Monoclinic HfSeS4 from first principles

HfSeS4 was built from ZrTeS4 (P2/m) by replacing Te by Se, then replacing Zr by Hf.

Method
Structure relaxed by HSE06+D3 in the program VASP. Relaxed separately: r2SCAN+D3(BJ) (VASP) and the machine-learned potential PET-OMAD-S+D3(BJ).

Computing times, on virtual CPUs of a shared Intel Xeon server
Method | k-points | One run
HSE06+D3 (VASP) | 2×4×3 | not given
r2SCAN+D3(BJ) (VASP) | 4×7×5 | not given
r2SCAN (VASP) | 4×7×5 | not given
TASK (GPAW) | 4×7×5 | 1.7 min on 2 CPUs
DD-RSH-CAM (VASP) | 2×4×3 | not given
PET-OMAD-S+D3(BJ) | n/a | under 1 s on 1 CPU
One run is the wall time to compute the 6-atom cell from scratch, at fixed geometry with those k-points, plus any analysis of its bands, orbitals and charges, which differs between methods. One run of DD-RSH-CAM (VASP) leaves out the run for its permittivity. Semilocal runs correct the energies, forces and stresses of HSE06+D3 (VASP) for a coarse k-mesh, and a single run's time leaves them out.

A machine-learned potential finds that this structure, once disturbed, distorts and gains at least 7 meV per atom. The formation energy's elemental references include the S8 molecule. HSE06+D3 (VASP): In tests on layered crystals, this functional mostly had a layer's own lattice within 1%, but put the layers 2 to 3% too far apart. The HSE06+D3 k-mesh is coarse, which can put its gap about 0.1 eV off.

Structure
The crystal is monoclinic (P2/m). Its primitive cell in POSCAR format:
HfSeS4
1.0
6.2562 0 0.0289
0 3.5744 0
-0.049 0 5.9648
S Hf Se
4 1 1
Direct
0.3381 0 0.2347
0.6619 0 0.7653
0.1741 0.5 0.7628
0.8259 0.5 0.2372
0 0 0
0.5 0.5 0

Hf has 6 S at 2.53 Å; Se has 6 S at 2.48 to 2.49 Å.

Properties
Property | HSE06+D3 | r2SCAN+D3(BJ) | PET-OMAD-S+D3(BJ)
Band gap (eV) | 1.47 | 1.10 | n/a
Formation energy (eV/atom) | n/a | −0.790 | −0.793
Volume per atom (Å³) | 22.23 | 21.84 | 19.96
Bulk modulus (GPa) | 30 | 38 | 46
Harmonic-mean electron mass (m_e) | n/a | 0.228 | n/a
Harmonic-mean hole mass (m_e) | n/a | 0.23 | n/a

In HSE06+D3 the gap is indirect; the conduction edge is mainly Se p and Hf d.

Stability
At 0 K, PET-OMAD-S+D3(BJ) finds it unstable, with imaginary vibration in a supercell of 48 atoms (down to 52i cm⁻¹).